Relaxed structures: YScCTe

Films of YScCTe with (11-20) faces were cut to different thicknesses. Each has the bulk's composition, and bare surfaces. The in-plane lattice was held at the bulk's, and all atoms relaxed.

The (11-20) surface of YScCTe (P63mc), 3.7 Å film, relaxed in r2SCAN (VASP):
16
Lattice="13.5239 0 0 0 6.4657 0 0 0 14.8316" pbc="T T F"
Te 4.586 0.678 5.916
Te 11.348 5.788 5.916
Y 13.336 1.671 6.683
Y 6.574 4.794 6.683
Sc 9.381 1.288 6.995
Sc 2.619 5.178 6.995
C 8.034 3.017 7.184
C 1.272 3.448 7.184
C 1.272 0.215 7.647
C 8.034 6.25 7.647
Sc 2.619 1.945 7.837
Sc 9.381 4.521 7.837
Y 6.574 1.562 8.149
Y 13.336 4.904 8.149
Te 11.348 2.555 8.915
Te 4.586 3.911 8.915

The (11-20) surface of YScCTe (P63mc), 3.7 Å film, relaxed in PBEsol (GPAW):
16
Lattice="13.4734 0 0 0 6.3345 0 0 0 14.8316" pbc="T T F"
Te 4.576 0.715 5.976
Te 11.313 5.62 5.976
Y 13.292 1.652 6.645
Y 6.555 4.682 6.645
Sc 9.339 1.267 6.951
Sc 2.602 5.067 6.951
C 7.998 2.956 7.215
C 1.261 3.379 7.215
C 1.261 0.211 7.617
C 7.998 6.123 7.617
Sc 2.602 1.9 7.88
Sc 9.339 4.435 7.88
Y 6.555 1.515 8.187
Y 13.292 4.82 8.187
Te 11.313 2.453 8.856
Te 4.576 3.882 8.856

The (11-20) surface of YScCTe (P63mc), 5.5 Å film, relaxed in r2SCAN (VASP):
24
Lattice="13.5239 0 0 0 6.4657 0 0 0 16.6631" pbc="T T F"
Te 4.511 0.586 5.812
Te 11.273 5.88 5.812
Y 0.12 1.435 6.462
Y 6.882 5.031 6.462
Sc 9.201 1.27 6.713
Sc 2.439 5.196 6.713
C 8.048 3.072 6.835
C 1.286 3.394 6.835
C 1.266 0.124 8.332
Y 6.573 1.903 8.332
Sc 2.459 2.277 8.332
Te 11.382 2.303 8.332
Te 4.62 4.163 8.332
Sc 9.221 4.188 8.332
Y 13.335 4.563 8.332
C 8.028 6.342 8.332
C 8.048 3.072 9.828
C 1.286 3.394 9.828
Sc 9.201 1.27 9.95
Sc 2.439 5.196 9.95
Y 0.12 1.435 10.201
Y 6.882 5.031 10.201
Te 4.511 0.586 10.851
Te 11.273 5.88 10.851

The (11-20) surface of YScCTe (P63mc), 5.5 Å film, relaxed in PBEsol (GPAW):
24
Lattice="13.4734 0 0 0 6.3345 0 0 0 16.6631" pbc="T T F"
Te 4.458 0.652 5.936
Te 11.195 5.683 5.936
Y 0.128 1.356 6.491
Y 6.864 4.978 6.491
Sc 9.166 1.247 6.733
Sc 2.43 5.088 6.733
C 8.022 3.039 6.854
C 1.285 3.296 6.854
C 1.263 0.099 8.332
Y 6.555 1.905 8.332
Sc 2.485 2.193 8.332
Te 11.343 2.21 8.332
Te 4.606 4.124 8.332
Sc 9.221 4.141 8.332
Y 13.292 4.43 8.332
C 8 6.235 8.332
C 8.022 3.039 9.809
C 1.285 3.296 9.809
Sc 9.166 1.247 9.931
Sc 2.43 5.088 9.931
Y 0.128 1.356 10.172
Y 6.864 4.978 10.172
Te 4.458 0.652 10.728
Te 11.195 5.683 10.728

The (11-20) surface of YScCTe (P63mc), 7.3 Å film, relaxed in r2SCAN (VASP):
32
Lattice="13.5239 0 0 0 6.4657 0 0 0 18.4947" pbc="T T F"
Te 4.797 0.408 5.432
Te 11.559 6.058 5.432
Y 0.179 1.662 6.384
Y 6.941 4.803 6.384
Sc 9.29 1.125 6.692
Sc 2.528 5.341 6.692
C 8.059 2.884 7.065
C 1.297 3.582 7.065
Y 6.397 1.536 7.892
Y 13.159 4.93 7.892
C 1.323 0.27 7.952
C 8.085 6.196 7.952
Te 11.35 2.417 8.194
Te 4.588 4.048 8.194
Sc 2.231 2.424 8.593
Sc 8.993 4.041 8.593
Sc 8.993 0.809 9.902
Sc 2.231 5.657 9.902
Te 4.588 0.815 10.301
Te 11.35 5.65 10.301
C 8.085 2.963 10.542
C 1.323 3.503 10.542
Y 13.159 1.697 10.603
Y 6.397 4.769 10.603
C 1.297 0.349 11.43
C 8.059 6.117 11.43
Sc 2.528 2.108 11.802
Sc 9.29 4.358 11.802
Y 6.941 1.571 12.11
Y 0.179 4.895 12.11
Te 11.559 2.825 13.063
Te 4.797 3.641 13.063

The (11-20) surface of YScCTe (P63mc), 7.3 Å film, relaxed in PBEsol (GPAW):
32
Lattice="13.4734 0 0 0 6.3345 0 0 0 18.4947" pbc="T T F"
Te 4.51 0.733 5.968
Te 11.247 5.601 5.968
Y 0.081 1.356 6.511
Y 6.818 4.978 6.511
Sc 9.191 1.205 6.766
Sc 2.454 5.129 6.766
C 8.06 3.078 7.024
C 1.323 3.257 7.024
C 1.267 0.094 8.104
C 8.003 6.24 8.104
Te 11.276 2.285 8.228
Te 4.54 4.05 8.228
Y 6.589 1.866 8.253
Sc 2.488 2.062 8.318
Sc 9.225 4.272 8.318
Y 13.326 4.468 8.253
Sc 9.225 1.105 10.177
Y 13.326 1.301 10.241
Y 6.589 5.034 10.241
Sc 2.488 5.229 10.177
Te 4.54 0.882 10.266
Te 11.276 5.452 10.266
C 8.003 3.073 10.39
C 1.267 3.262 10.39
C 1.323 0.089 11.471
C 8.06 6.245 11.471
Sc 2.454 1.962 11.728
Sc 9.191 4.373 11.728
Y 6.818 1.811 11.984
Y 0.081 4.523 11.984
Te 11.247 2.434 12.526
Te 4.51 3.901 12.526

The (11-20) surface of YScCTe (P63mc), 9.2 Å film, relaxed in r2SCAN (VASP):
40
Lattice="13.5239 0 0 0 6.4657 0 0 0 20.3262" pbc="T T F"
Te 4.571 0.612 5.713
Te 11.333 5.854 5.713
Y 0.149 1.394 6.44
Y 6.911 5.072 6.44
Sc 9.252 1.232 6.721
Sc 2.49 5.234 6.721
C 8.103 3.097 6.898
C 1.341 3.369 6.898
C 1.256 0.089 8.23
Y 6.587 1.938 8.185
Te 11.363 2.272 8.21
Te 4.601 4.194 8.21
Y 13.349 4.527 8.185
C 8.018 6.377 8.23
Sc 2.45 2.291 8.383
Sc 9.212 4.175 8.383
Te 4.436 0.916 10.163
Sc 9.119 1.119 10.163
Y 13.518 1.209 10.163
C 8.05 3.13 10.163
C 1.288 3.336 10.163
Sc 2.357 5.347 10.163
Y 6.756 5.256 10.163
Te 11.198 5.55 10.163
Sc 2.45 2.291 11.943
Sc 9.212 4.175 11.943
C 1.256 0.089 12.096
Y 6.587 1.938 12.141
Te 11.363 2.272 12.117
Te 4.601 4.194 12.117
Y 13.349 4.527 12.141
C 8.018 6.377 12.096
C 8.103 3.097 13.428
C 1.341 3.369 13.428
Sc 9.252 1.232 13.605
Sc 2.49 5.234 13.605
Y 0.149 1.394 13.886
Y 6.911 5.072 13.886
Te 4.571 0.612 14.613
Te 11.333 5.854 14.613

The (11-20) surface of YScCTe (P63mc), 9.2 Å film, relaxed in PBEsol (GPAW):
40
Lattice="13.4734 0 0 0 6.3345 0 0 0 20.3262" pbc="T T F"
Te 4.525 0.675 5.883
Te 11.262 5.66 5.883
Y 0.131 1.335 6.5
Y 6.867 5 6.5
Sc 9.207 1.197 6.766
Sc 2.47 5.137 6.766
C 8.073 3.056 6.937
C 1.336 3.279 6.937
Te 11.309 2.207 8.246
Te 4.573 4.127 8.246
C 1.262 0.078 8.263
Y 6.584 1.934 8.254
Y 13.321 4.4 8.254
C 7.999 6.257 8.263
Sc 2.463 2.207 8.393
Sc 9.2 4.127 8.393
Te 4.429 0.902 10.163
Sc 9.104 1.089 10.163
Y 0.002 1.176 10.163
C 8.012 3.075 10.163
C 1.275 3.259 10.163
Sc 2.367 5.246 10.163
Y 6.739 5.158 10.163
Te 11.165 5.433 10.163
Sc 2.463 2.207 11.934
Sc 9.2 4.127 11.934
C 1.262 0.078 12.064
Y 6.584 1.934 12.072
Te 11.309 2.207 12.081
Te 4.573 4.127 12.081
Y 13.321 4.4 12.072
C 7.999 6.257 12.064
C 8.073 3.056 13.389
C 1.336 3.279 13.389
Sc 9.207 1.197 13.56
Sc 2.47 5.137 13.56
Y 0.131 1.335 13.826
Y 6.867 5 13.826
Te 4.525 0.675 14.443
Te 11.262 5.66 14.443
